TaW3C2N2 (P3m1)

TaW3C2N2 was modelled from TaMo3C2N2 (P3m1; itself made from MoN by substitution) by replacing Mo by W.

Method
Structure relaxed by PBEsol in our DFT code. Relaxed separately: the machine-learned potential PET-OMAD-S.

Computing times, on virtual CPUs of a shared Intel Xeon server
Method | k-points | One run
PBEsol (our DFT code) | 14×14×3 | 53 s on 1 CPU
r2SCAN (our DFT code) | 14×14×3 | 49 s on 1 CPU
MS0 (VASP) | 14×14×3 | not given
HSE06 (our DFT code) | 11×11×3 | 71 s on 4 CPUs
PET-OMAD-S | n/a | under 1 s on 1 CPU
One run is the wall time to compute the 8-atom cell from scratch, at fixed geometry with those k-points, plus any analysis of its bands, orbitals and charges, which differs between methods.

The formation energy's elemental references include diamond-cubic C. The resistivity is only the part that phonons cause in a perfect, ordered crystal, by the Boltzmann equation with harmonic phonons and no thermal expansion. In tests, half of 74 compounds measured 1.1 to 2 times r2SCAN's value, or 1.2 to 2.1 times PBEsol's, in part from their defects. A quarter measured more, carbides often several times as much, and a few about a third less than was computed. Spin-orbit coupling is left out, and can matter with Ta or W: in tests with Ta, W, Re, Ir and Pt, leaving it out put the resistivity 4 to 36% low. The mean over directions is the inverse of the mean conductivity, and is near a polycrystal's value.

Properties
Formation energy (eV/atom): PBEsol gives −0.356, PET-OMAD-S gives −0.337
Volume per atom (Å³): PBEsol gives 10.33, PET-OMAD-S gives 10.38
Resistivity from phonons at 300 K (mean over directions), in μΩ cm: PBEsol gives 48.5
Bulk modulus (GPa): PBEsol gives 385, PET-OMAD-S gives 359

It has no band gap in PBEsol, and the states at the Fermi level are mainly W d. It has none in HSE06 either.

Stability
At 0 K, PBEsol finds no imaginary vibration in a supercell of 400 atoms, though r2SCAN in our DFT code finds an imaginary vibration in a supercell of 400 atoms, which may only come from too few k-points.

Structure
The crystal is trigonal (P3m1). Its primitive cell in POSCAR format:
TaW3C2N2
1.0
2.8802 0 0
-1.4401 2.4944 0
0 0 11.5052
C N W Ta
2 2 3 1
Direct
0.6667 0.3333 0.1279
0.3333 0.6667 0.8789
0.3333 0.6667 0.3752
0.6667 0.3333 0.6205
0 0 0.0013
0 0 0.2484
0 0 0.4974
0 0 0.7502